VInF3 (Pm-3m)

The starting structure is a calculated one from the Alexandria database (agm001104371).

We optimised the atoms and lattice with plane-wave HSE06 in our DFT code, keeping the symmetry. We then ran G0W0@HSE06 (VASP) and PBEsol+SOC (VASP) on the result. For comparison we relaxed it with r2SCAN (our DFT code).

Computing times, on virtual CPUs of a shared AMD EPYC server
Method | k-points | One run
HSE06 (our DFT code) | 6×6×6 | 22 s on 8 CPUs
r2SCAN (our DFT code) | 6×6×6 | 26 s on 1 CPU
PBEsol+SOC (VASP) | 6×6×6 | not given
r2SCAN (our DFT code, second run) | 6×6×6 | 16 s on 1 CPU
rMS-RPBEl (VASP) | 6×6×6 | not given
PBE0 (our DFT code) | 3×3×3 | 35 s on 1 CPU
G0W0@HSE06 (VASP) | 2×2×2 | not given
evGW@r2SCAN (VASP) | 2×2×2 | not given
PBEsol+DMFT (w2dynamics) | 12×12×12 | not given
One run is the wall time to compute the 10-atom cell from scratch, at fixed geometry with those k-points, plus any analysis of its bands, orbitals and charges, which differs between methods. Semilocal runs correct the energies, forces and stresses of PBE0 (our DFT code) for a coarse k-mesh, and a single run's time leaves them out. DMFT's k-points and times are for primitive cells, which can have fewer atoms, and one run covers its bands and all the iterations of its loop.

The G0W0@HSE06 gap is rough, as its basis and k-mesh aren't fully converged. Bulk VInF3 was computed with one antiparallel order, which can lower its symmetry. At its relaxed geometry under PBEsol, the parallel order ends about 65 meV per magnetic atom higher, and no other order was tried.

The crystal is cubic (Pm-3m). Its 10-atom cell in POSCAR format:
VInF3
1.0
0 3.4354 4.8584
2.9751 -1.7177 4.8584
2.9751 5.1531 0
F V In
6 2 2
Direct
0.5 0 0.5
0 0.5 0
0.5 0 0
0.5 0.5 0
0 0 0.5
0.5 0.5 0.5
0.5 0.25 0.75
0.5 0.75 0.25
0 0 0
0 0.5 0.5

V has 6 F at 2.10 Å.

At 0 K, HSE06 finds no imaginary vibration at the zone centre, though PBEsol in our DFT code finds it unstable, with imaginary vibration at the zone centre (down to 33i cm⁻¹).

Property | Method and value
Band gap (eV) | HSE06 gives 2.31, G0W0@HSE06 gives 3.11, r2SCAN gives 0.91, PBEsol+SOC gives 0.12
Formation energy (eV/atom) | HSE06 gives −2.578, r2SCAN gives −2.519
Volume per atom (Å³) | HSE06 gives 14.90, r2SCAN gives 14.56
Harmonic-mean electron mass (m_e) | r2SCAN gives 0.412

In HSE06 the gap is direct. evGW@r2SCAN tends to overestimate gaps. The self-consistent evGW@r2SCAN in the program VASP gives a band gap of 3.43 eV. Dynamical mean-field theory (PBEsol+DMFT in w2dynamics; U = 5.8 eV and J = 0.64 eV on V d; a static U of 12 eV on F p) describes the paramagnet at 600 K. Such results depend on U and J, and a gap is typically 0.6 eV off. The paramagnet is an insulator, whose states are 94% V d just below the gap and 2% just above. It has a gap of about 2.9 eV and unscreened d moments of up to 3.0 μB.